Relaxed structures: SrCaAg3

Films of SrCaAg3 were cut with (001) or (010) faces. Each has the bulk's composition, and bare surfaces. Indices refer to the conventional cell of the ordered crystal (Cmcm). The in-plane lattice was held at the bulk's, and all atoms relaxed.

The (001) surface of SrCaAg3 (Cmcm), 9.3 Å film, relaxed in r2SCAN:
20
Lattice="14.2345 -0.0177 0 -0.5782 4.0335 0 0 0 19.9773" pbc="T T F"
Ag 10.569 1.517 6.433
Ag 13.318 1.911 6.4
Ca 7.88 3.19 6.588
Sr 2.136 0.308 6.717
Ag 4.681 2.731 6.684
Ag 8.967 1.288 8.714
Sr 11.634 3.728 8.711
Ag 0.396 2.117 8.816
Ca 5.742 0.825 8.918
Ag 3.112 2.506 8.975
Ag 10.544 1.514 11.002
Ca 7.914 3.195 11.059
Ag 13.259 1.903 11.161
Sr 2.021 0.292 11.266
Ag 4.689 2.733 11.263
Ag 8.974 1.289 13.293
Sr 11.52 3.712 13.26
Ca 5.776 0.83 13.389
Ag 3.087 2.503 13.544
Ag 0.338 2.109 13.577

The (001) surface of SrCaAg3 (Cmcm), 9.3 Å film, relaxed in PBEsol:
20
Lattice="14.081 0.0026 0 -0.5663 3.9506 0 0 0 19.9773" pbc="T T F"
Ag 13.173 1.891 6.433
Ag 10.456 1.501 6.457
Ca 7.797 3.136 6.598
Ag 4.641 2.683 6.7
Sr 2.111 0.305 6.75
Ag 8.874 1.274 8.724
Sr 11.506 3.667 8.716
Ag 0.394 2.074 8.824
Ca 5.693 0.818 8.92
Ag 3.087 2.46 8.979
Ag 10.427 1.497 10.998
Ca 7.821 3.139 11.057
Ag 13.12 1.883 11.153
Sr 2.008 0.29 11.261
Ag 4.64 2.683 11.253
Sr 11.403 3.653 13.227
Ag 8.873 1.274 13.277
Ca 5.718 0.822 13.379
Ag 0.341 2.067 13.544
Ag 3.058 2.456 13.521

The (010) surface of SrCaAg3 (Cmcm), 13.9 Å film, relaxed in r2SCAN:
10
Lattice="4.6604 0.0007 0 -0.0006 4.0747 0 0 0 24.4965" pbc="T T F"
Ca 1.165 2.038 6.445
Ag 3.495 0.001 7.238
Ag 1.165 0 8.764
Sr 3.495 2.038 10.152
Ag 1.165 0 11.527
Ag 3.495 0.001 12.969
Sr 1.165 2.038 14.344
Ag 3.495 0.001 15.732
Ag 1.165 0 17.258
Ca 3.495 2.038 18.052

The (010) surface of SrCaAg3 (Cmcm), 13.9 Å film, relaxed in PBEsol:
10
Lattice="4.6239 0.0007 0 -0.0006 3.9909 0 0 0 24.4965" pbc="T T F"
Ca 1.156 1.996 6.503
Ag 3.468 0.001 7.289
Ag 1.156 0 8.801
Sr 3.468 1.996 10.175
Ag 1.156 0 11.536
Ag 3.468 0.001 12.96
Sr 1.156 1.996 14.322
Ag 3.468 0.001 15.696
Ag 1.156 0 17.207
Ca 3.468 1.996 17.994
